Relaxed structures: Sb2AsS2

In Sb2AsS2, one As atom in 6 was replaced by Si, Sn or Pb. All runs used one cell of 30 atoms, in which the atoms and the lattice relaxed.

Si substituting for As in Sb2AsS2 (C2/m), 1 in 6, relaxed in r2SCAN+D3(BJ) (our DFT code):
30
Lattice="-5.3988 -5.9487 0.1074 -5.3988 5.9487 0.1074 -5.225 0 -11.3027" pbc="T T T"
S -6.777 -1.993 -10.415
S -6.777 1.993 -10.415
S -12.159 0 -10.272
Sb -14.587 0 -10.229
Sb -9.186 -1.866 -9.981
Sb -9.186 1.866 -9.981
S -8.969 -3.884 -8.266
S -8.927 0 -8.297
S -8.969 3.884 -8.266
Sb -12.013 -1.999 -7.458
Sb -12.013 1.999 -7.458
Sb -5.882 0 -7.059
As -12.271 0 -5.707
As -6.746 -2.083 -5.618
As -6.746 2.083 -5.618
As -9.147 -1.922 -5.423
Si -3.774 0 -5.399
As -9.147 1.922 -5.423
Sb -4.135 -2.037 -3.767
Sb -4.135 2.037 -3.767
Sb -9.407 0 -3.564
S -7.05 0 -2.859
S -7.156 -3.978 -2.822
S -7.156 3.978 -2.822
Sb -1.582 0 -1.112
Sb -6.902 -2.026 -0.98
Sb -6.902 2.026 -0.98
S -9.33 -1.895 -0.764
S -3.98 0 -0.834
S -9.33 1.895 -0.764

Si substituting for As in Sb2AsS2 (C2/m), 1 in 6, relaxed in rVV10 (our DFT code):
30
Lattice="-5.4759 -6.077 0.1081 -5.4759 6.077 0.1081 -5.3012 0 -11.4618" pbc="T T T"
S -6.83 -2.033 -10.547
S -6.83 2.033 -10.547
S -12.31 0 -10.401
Sb -14.786 0 -10.331
Sb -9.286 -1.91 -10.113
Sb -9.286 1.91 -10.113
S -9.119 -3.977 -8.371
S -9.06 0 -8.383
S -9.119 3.977 -8.371
Sb -12.178 -2.036 -7.571
Sb -12.178 2.036 -7.571
Sb -5.988 0 -7.183
As -12.442 0 -5.768
As -6.849 -2.124 -5.694
As -6.849 2.124 -5.694
As -9.312 -1.971 -5.514
Si -3.845 0 -5.472
As -9.312 1.971 -5.514
Sb -4.196 -2.07 -3.803
Sb -4.196 2.07 -3.803
Sb -9.569 0 -3.615
S -7.224 -4.058 -2.894
S -7.147 0 -2.921
S -7.224 4.058 -2.894
Sb -1.61 0 -1.155
Sb -7.012 -2.064 -1.011
Sb -7.012 2.064 -1.011
S -4.054 0 -0.871
S -9.485 -1.947 -0.775
S -9.485 1.947 -0.775

Si substituting for As in Sb2AsS2 (C2/m), 1 in 6, relaxed in LDA (CP2K):
30
Lattice="-5.2862 -5.9124 0.1221 -5.2862 5.9124 0.1221 -5.0759 0 -10.8291" pbc="T T T"
S -6.521 -1.979 -9.899
S -6.521 1.979 -9.899
S -11.813 0 -9.736
Sb -8.962 -1.892 -9.568
Sb -14.267 0 -9.631
Sb -8.962 1.892 -9.568
S -8.774 -3.907 -7.827
S -8.743 0 -7.816
S -8.774 3.907 -7.827
Sb -11.631 -1.962 -7.098
Sb -11.631 1.962 -7.098
Sb -5.896 0 -6.9
As -6.6 -2.037 -5.336
As -11.957 0 -5.325
Si -3.734 0 -5.256
As -6.6 2.037 -5.336
As -9.025 -1.936 -5.233
As -9.025 1.936 -5.233
Sb -4.09 -1.989 -3.585
Sb -4.09 1.989 -3.585
Sb -9.319 0 -3.397
S -6.922 -3.949 -2.779
S -6.887 0 -2.795
S -6.922 3.949 -2.779
Sb -1.457 0 -1.088
Sb -6.702 -2 -0.945
Sb -6.702 2 -0.945
S -3.89 0 -0.841
S -9.151 -1.927 -0.725
S -9.151 1.927 -0.725

Sn substituting for As in Sb2AsS2 (C2/m), 1 in 6, relaxed in r2SCAN+D3(BJ) (our DFT code):
30
Lattice="-5.472 -5.9771 0.1307 -5.472 5.9771 0.1307 -5.2475 0 -11.2183" pbc="T T T"
S -6.783 -1.969 -10.305
S -6.783 1.969 -10.305
S -12.229 0 -10.137
Sb -9.201 -1.959 -9.956
Sb -9.201 1.959 -9.956
Sb -14.649 0 -9.921
S -8.934 -3.956 -8.161
S -8.988 0 -8.182
S -8.934 3.956 -8.161
Sb -12.007 -2.014 -7.345
Sb -6.493 0 -7.293
Sb -12.007 2.014 -7.345
As -6.884 -2.032 -5.602
As -12.227 0 -5.609
Sn -3.888 0 -5.557
As -6.884 2.032 -5.602
As -9.298 -1.966 -5.343
As -9.298 1.966 -5.343
Sb -4.207 -2.107 -3.648
Sb -9.601 0 -3.563
Sb -4.207 2.107 -3.648
S -7.287 -3.961 -2.765
S -7.212 0 -2.79
S -7.287 3.961 -2.765
Sb -1.571 0 -1.071
Sb -7.001 -2.004 -0.97
Sb -7.001 2.004 -0.97
S -3.98 0 -0.773
S -9.416 -1.941 -0.633
S -9.416 1.941 -0.633

Sn substituting for As in Sb2AsS2 (C2/m), 1 in 6, relaxed in rVV10 (our DFT code):
30
Lattice="-5.5527 -6.1179 0.1065 -5.5527 6.1179 0.1065 -5.3784 0 -11.3813" pbc="T T T"
S -6.902 -2.014 -10.455
S -6.902 2.014 -10.455
S -12.434 0 -10.314
Sb -9.367 -2.022 -10.12
Sb -14.901 0 -10.056
Sb -9.367 2.022 -10.12
S -9.13 -4.066 -8.268
S -9.191 0 -8.292
S -9.13 4.066 -8.268
Sb -12.211 -2.058 -7.501
Sb -6.682 0 -7.491
Sb -12.211 2.058 -7.501
As -7.001 -2.063 -5.71
As -12.408 0 -5.714
As -7.001 2.063 -5.71
Sn -3.979 0 -5.636
As -9.482 -2.017 -5.453
As -9.482 2.017 -5.453
Sb -4.285 -2.158 -3.681
Sb -4.285 2.158 -3.681
Sb -9.781 0 -3.636
S -7.377 -4.053 -2.871
S -7.317 0 -2.886
S -7.377 4.053 -2.871
Sb -1.602 0 -1.123
Sb -7.116 -2.043 -1.039
Sb -7.116 2.043 -1.039
S -4.06 0 -0.805
S -9.58 -2.001 -0.689
S -9.58 2.001 -0.689

Sn substituting for As in Sb2AsS2 (C2/m), 1 in 6, relaxed in LDA (CP2K):
30
Lattice="-5.3592 -5.9533 0.1153 -5.3592 5.9533 0.1153 -5.1601 0 -10.7687" pbc="T T T"
S -6.627 -1.966 -9.825
S -6.627 1.966 -9.825
S -11.964 0 -9.703
Sb -9.079 -1.975 -9.583
Sb -9.079 1.975 -9.583
Sb -14.418 0 -9.464
S -8.921 0 -7.774
S -8.815 -3.988 -7.747
S -8.815 3.988 -7.747
Sb -11.697 -1.995 -7.059
Sb -6.42 0 -7.11
Sb -11.697 1.995 -7.059
Sn -3.827 0 -5.384
As -6.729 -1.998 -5.349
As -11.943 0 -5.299
As -6.729 1.998 -5.349
As -9.165 -1.97 -5.183
As -9.165 1.97 -5.183
Sb -4.175 -2.075 -3.48
Sb -4.175 2.075 -3.48
Sb -9.493 0 -3.413
S -7.071 -3.962 -2.763
S -7.014 0 -2.778
S -7.071 3.962 -2.763
Sb -1.46 0 -1.063
Sb -6.798 -1.987 -0.97
Sb -6.798 1.987 -0.97
S -3.911 0 -0.794
S -9.248 -1.959 -0.686
S -9.248 1.959 -0.686

Pb substituting for As in Sb2AsS2 (C2/m), 1 in 6, relaxed in r2SCAN+D3(BJ) (our DFT code):
30
Lattice="-5.5016 -5.9838 0.1059 -5.5016 5.9838 0.1059 -5.3275 0 -11.2553" pbc="T T T"
S -6.872 -1.954 -10.356
S -6.872 1.954 -10.356
S -12.329 0 -10.213
Sb -9.296 -2.003 -10.047
Sb -9.296 2.003 -10.047
Sb -14.739 0 -9.915
S -8.981 -3.985 -8.197
S -9.118 0 -8.227
S -8.981 3.985 -8.197
Sb -6.731 0 -7.454
Sb -12.068 -2.011 -7.386
Sb -12.068 2.011 -7.386
As -6.96 -2.004 -5.672
As -6.96 2.004 -5.672
As -12.27 0 -5.645
Pb -3.99 0 -5.613
As -9.376 -1.994 -5.39
As -9.376 1.994 -5.39
Sb -9.727 0 -3.665
Sb -4.213 -2.147 -3.609
Sb -4.213 2.147 -3.609
S -7.332 -3.941 -2.802
S -7.306 0 -2.829
S -7.332 3.941 -2.802
Sb -7.044 -1.98 -1.037
Sb -1.567 0 -1.038
Sb -7.044 1.98 -1.037
S -3.987 0 -0.77
S -9.456 -1.958 -0.647
S -9.456 1.958 -0.647

Pb substituting for As in Sb2AsS2 (C2/m), 1 in 6, relaxed in rVV10 (our DFT code):
30
Lattice="-5.5777 -6.1241 0.0754 -5.5777 6.1241 0.0754 -5.4666 0 -11.4208" pbc="T T T"
S -7.001 -2.001 -10.519
S -7.001 2.001 -10.519
S -12.537 0 -10.398
Sb -9.472 -2.049 -10.202
Sb -9.472 2.049 -10.202
Sb -14.997 0 -10.09
S -9.187 -4.084 -8.313
S -9.323 0 -8.349
S -9.187 4.084 -8.313
Sb -12.281 -2.052 -7.561
Sb -6.868 0 -7.628
Sb -12.281 2.052 -7.561
As -7.072 -2.044 -5.782
As -12.464 0 -5.765
As -7.072 2.044 -5.782
Pb -4.103 0 -5.698
As -9.554 -2.04 -5.508
As -9.554 2.04 -5.508
Sb -9.885 0 -3.733
Sb -4.293 -2.203 -3.639
Sb -4.293 2.203 -3.639
S -7.418 -4.036 -2.92
S -7.394 0 -2.938
S -7.418 4.036 -2.92
Sb -7.153 -2.024 -1.106
Sb -1.599 0 -1.101
Sb -7.153 2.024 -1.106
S -4.067 0 -0.81
S -9.616 -2.008 -0.72
S -9.616 2.008 -0.72

Pb substituting for As in Sb2AsS2 (C2/m), 1 in 6, relaxed in LDA (CP2K):
30
Lattice="-5.3705 -5.9638 0.1031 -5.3705 5.9638 0.1031 -5.1975 0 -10.7985" pbc="T T T"
S -6.671 -1.96 -9.87
S -6.671 1.96 -9.87
S -12.004 0 -9.75
Sb -9.125 -1.994 -9.635
Sb -9.125 1.994 -9.635
Sb -14.454 0 -9.488
S -8.837 -3.991 -7.785
S -8.98 0 -7.817
S -8.837 3.991 -7.785
Sb -6.522 0 -7.193
Sb -11.727 -1.999 -7.086
Sb -11.727 1.999 -7.086
As -6.759 -1.987 -5.388
Pb -3.89 0 -5.388
As -6.759 1.987 -5.388
As -11.956 0 -5.327
As -9.196 -1.982 -5.209
As -9.196 1.982 -5.209
Sb -9.541 0 -3.469
Sb -4.175 -2.119 -3.443
Sb -4.175 2.119 -3.443
S -7.091 -3.95 -2.78
S -7.041 0 -2.801
S -7.091 3.95 -2.78
Sb -1.462 0 -1.054
Sb -6.811 -1.974 -1
Sb -6.811 1.974 -1
S -3.915 0 -0.805
S -9.264 -1.957 -0.699
S -9.264 1.957 -0.699
